Relaxed structures: TaNbO5

Shear strain was applied to TaNbO5 between [001] and [010]. The strain is the decrease of the right angle between them, in hundredths of a radian. Indices refer to the conventional cell of the ordered crystal (P21/m). Only the atoms relaxed in the strained cells.

TaNbO5 (P21/m), +0.75% shear strain between [001] and [010], relaxed in PBEsol (VASP):
{"group": "P-1", "cell": {"a": 3.832, "b": 3.9, "c": 12.958, "alpha": 89.89, "beta": 89.57, "gamma": 90.0}, "sites": [["Nb", "2i", 0.2519, 0.946, 0.397], ["O", "2i", 0.2455, 0.4891, 0.1018], ["O", "2i", 0.2484, 0.004, 0.5653], ["O", "2i", 0.2509, 0.9911, 0.251], ["O", "2i", 0.2517, 0.0034, 0.9353], ["O", "2i", 0.2536, 0.4848, 0.4005], ["Ta", "2i", 0.2482, 0.9697, 0.1043]]}

TaNbO5 (P21/m), +1.5% shear strain between [001] and [010], relaxed in PBEsol (VASP):
{"group": "P-1", "cell": {"a": 3.832, "b": 3.9, "c": 12.958, "alpha": 89.89, "beta": 89.14, "gamma": 90.0}, "sites": [["Nb", "2i", 0.2537, 0.946, 0.397], ["O", "2i", 0.2413, 0.4892, 0.1018], ["O", "2i", 0.2468, 0.004, 0.5653], ["O", "2i", 0.2505, 0.9912, 0.251], ["O", "2i", 0.2533, 0.0034, 0.9353], ["O", "2i", 0.258, 0.4848, 0.4004], ["Ta", "2i", 0.2463, 0.9698, 0.1043]]}

TaNbO5 (P21/m), +2.25% shear strain between [001] and [010], relaxed in PBEsol (VASP):
{"group": "P-1", "cell": {"a": 3.832, "b": 3.9, "c": 12.959, "alpha": 89.89, "beta": 88.71, "gamma": 90.0}, "sites": [["Nb", "2i", 0.2555, 0.9461, 0.397], ["O", "2i", 0.237, 0.4893, 0.1019], ["O", "2i", 0.2451, 0.004, 0.5652], ["O", "2i", 0.2507, 0.9912, 0.251], ["O", "2i", 0.255, 0.0034, 0.9353], ["O", "2i", 0.262, 0.4848, 0.4003], ["Ta", "2i", 0.2445, 0.97, 0.1043]]}
